Computed properties of CaCu4Tl (F-43m)

CaCu4Tl was built from CaCu4In (F-43m) by replacing In by Tl.

We optimised the atoms and lattice with plane-wave r2SCAN in our DFT code, keeping the symmetry. For comparison we relaxed it with the hybrid HSE06 (our DFT code), PBEsol (our DFT code) and the machine-learned potential MACE-MPA-0.

Computing times, on virtual CPUs of a shared AMD EPYC server
Method | k-points | One run
r2SCAN (our DFT code) | 9×9×9 | 34 s on 1 CPU
r2SCAN (VASP) | 9×9×9 | not given
PBEsol (our DFT code) | 9×9×9 | 26 s on 1 CPU
rSCAN (GPAW) | 9×9×9 | not given
mBEEF (VASP) | 9×9×9 | not given
HSE06 (our DFT code) | 9×9×9 | 62 s on 8 CPUs
MACE-MPA-0 | n/a | under 1 s on 1 CPU
One run is the wall time to compute the 6-atom cell from scratch, at fixed geometry with those k-points, plus any analysis of its bands, orbitals and charges, which differs between methods.

HSE06 tends to make a metal's bands too wide and its moments too large, so a GGA is often nearer to measurement. The density of states is a broadened average over interpolated bands, and can be 20% or more from the value at the Fermi level itself.

Property | r2SCAN | HSE06 | PBEsol | MACE-MPA-0
Formation energy (eV/atom) | −0.093 | −0.124 | −0.105 | −0.087
Volume per atom (Å³) | 15.73 | 16.37 | 15.40 | 16.40
Bulk modulus (GPa) | n/a | 76 | 96 | 71
Density of states at E_F (states/eV per atom) | 0.46 | 0.36 | 0.48 | n/a
Shear modulus (GPa) | n/a | 33 | 42 | 32
Debye temperature from elasticity (K) | n/a | 260 | 291 | 254
Highest phonon at Γ (cm⁻¹) | 236 | 222 | 249 | 216

It has no band gap in r2SCAN. It has none in HSE06 either.

At 0 K, r2SCAN finds no imaginary vibration at the zone centre.

The crystal is cubic, F-43m (No. 216), with a = 7.228 Å. Its sites are Ca 4a (0, 0, 0); Cu 16e (0.125, 0.125, 0.625); Tl 4c (1/4, 1/4, 1/4).